Trigonal MoTiAlN from first principles

MoTiAlN was derived from ZrTiAlN (P-3m1; itself made from Ti2AlN by substitution) by replacing Zr by Mo.

The geometry is from PBEsol (our DFT code, 420 eV cutoff) under symmetry constraints. Values from the machine-learned potential PET-OMat-S, r2SCAN (our DFT code) and LDA (VASP) follow a separate relaxation.

Computing times, on virtual CPUs of a shared Intel Xeon (Granite Rapids) server
Method | k-points | One run
PBEsol (our DFT code) | 15×15×3 | 47 s on 1 CPU
LDA (VASP) | 15×15×3 | not given
r2SCAN (our DFT code) | 15×15×3 | 30 s on 1 CPU
PET-OMat-S | n/a | under 1 s on 1 CPU
One run is the wall time to compute the 8-atom cell from scratch, at fixed geometry with those k-points, plus any analysis of its bands, orbitals and charges, which differs between methods.

The density of states is a broadened average over interpolated bands, and can be 20% or more from the value at the Fermi level itself.

The crystal is trigonal (P-3m1). Its primitive cell in POSCAR format:
MoTiAlN
1.0
2.9189 0 0
-1.4595 2.5279 0
0 0 13.7758
N Al Ti Mo
2 2 2 2
Direct
0 0 0
0 0 0.5
0.3333 0.6667 0.7483
0.6667 0.3333 0.2517
0.6667 0.3333 0.5851
0.3333 0.6667 0.4149
0.3333 0.6667 0.0938
0.6667 0.3333 0.9062

At 0 K, PBEsol finds an imaginary vibration in a supercell of 144 atoms, which may only come from too few k-points, though r2SCAN finds no imaginary vibration at the zone centre.

Property | Method and value
Formation energy (eV/atom) | PBEsol gives −0.800, PET-OMat-S gives −0.738, r2SCAN gives −0.777, LDA gives −0.934
Volume per atom (Å³) | PBEsol gives 12.71, PET-OMat-S gives 13.05, r2SCAN gives 12.84, LDA gives 12.48
Bulk modulus (GPa) | PBEsol gives 191, PET-OMat-S gives 180, r2SCAN gives 196
Density of states at E_F (states/eV per atom) | PBEsol gives 0.58, r2SCAN gives 0.58, LDA gives 0.57
Shear modulus (GPa) | PBEsol gives 95, PET-OMat-S gives 100, r2SCAN gives 106
Debye temperature from elasticity (K) | PBEsol gives 563, PET-OMat-S gives 579, r2SCAN gives 595

It has no band gap in PBEsol, and the states at the Fermi level are mainly Mo d and Ti d.